Computed properties of Mn3AlTe6 (Pm)

The starting structure is a calculated one from the Open Quantum Materials Database.

We optimised the atoms and lattice with plane-wave PBEsol in Quantum ESPRESSO, keeping the symmetry. We then ran the hybrid HSE06 (VASP) on the result. For comparison we relaxed it with the machine-learned potential SevenNet-0.

Computing times, on virtual CPUs of a shared Intel Xeon server
Method | k-points | One run
PBEsol (Quantum ESPRESSO) | 5×8×4 | 3.9 min on 16 CPUs
r2SCAN (GPAW) | 5×8×4 | not given
v2-sregTM (VASP) | 5×8×4 | not given
HSE06 (VASP) | 3×5×2 | not given
SevenNet-0 | n/a | under 1 s on 1 CPU
PBEsol+DMFT (w2dynamics) | 10×6×4 | not given
One run is the wall time to compute the 10-atom cell from scratch, at fixed geometry with those k-points, plus any analysis of its bands, orbitals and charges, which differs between methods. DMFT's k-points and times are for primitive cells, which can have fewer atoms, and one run covers its bands and all the iterations of its loop.

The formation energy's elemental references include antiferromagnetic fcc Mn. The density of states is a broadened average over interpolated bands, and can be 20% or more from the value at the Fermi level itself. Bulk Mn3AlTe6 was computed with parallel spins. At its relaxed geometry under PBEsol, one antiparallel start ends about 90 meV per magnetic atom higher, and no other order was tried. The k-mesh alone can make changes of about 3% in the density of states, so its trend here is hardly resolved. A review of the runs doubts the density of states from PBEsol (Quantum ESPRESSO), as the average over energy may be far from the value at the Fermi level itself, and can even change the other way.

Formation energy (eV/atom): PBEsol gives −0.156, SevenNet-0 gives −0.213
Spin moment per atom (μB): PBEsol gives 0.97, HSE06 gives 1.20
Volume per atom (Å³): PBEsol gives 25.73, SevenNet-0 gives 30.02
Density of states at E_F (states/eV per atom): PBEsol gives 0.50

It has no band gap in PBEsol, and the states at the Fermi level are mainly Mn d and Te p. Dynamical mean-field theory (PBEsol+DMFT in w2dynamics; U = 6 eV and J = 0.76 eV on Mn d; a static U of 2 eV on Te p) describes the paramagnet at 600 K. Such results depend on U and J, and some true Mott insulators stay metals. The paramagnet is a bad metal, in which d electrons of Mn scatter too strongly to form quasiparticles, so it has no mass enhancement. It has unscreened d moments of up to 3.6 μB.

At 0 K, SevenNet-0 finds almost no stiffness against one strain.

data_Mn3AlTe6
_symmetry_space_group_name_H-M 'Pm'
_symmetry_Int_Tables_number 6
_cell_length_a 6.865
_cell_length_b 3.951
_cell_length_c 9.655
_cell_angle_alpha 90
_cell_angle_beta 100.64
_cell_angle_gamma 90
loop_
_atom_site_label
_atom_site_fract_x
_atom_site_fract_y
_atom_site_fract_z
Al1 0.9881 0.5 0.4302
Mn1 0.996 0 0.9965
Mn2 0.907 0 0.6995
Mn3 0.499 0.5 0.0156
Te1 0.617 0 0.8576
Te2 0.3605 0 0.1569
Te3 0.2129 0 0.5391
Te4 0.8811 0.5 0.1527
Te5 0.684 0.5 0.5526
Te6 0.1299 0.5 0.8497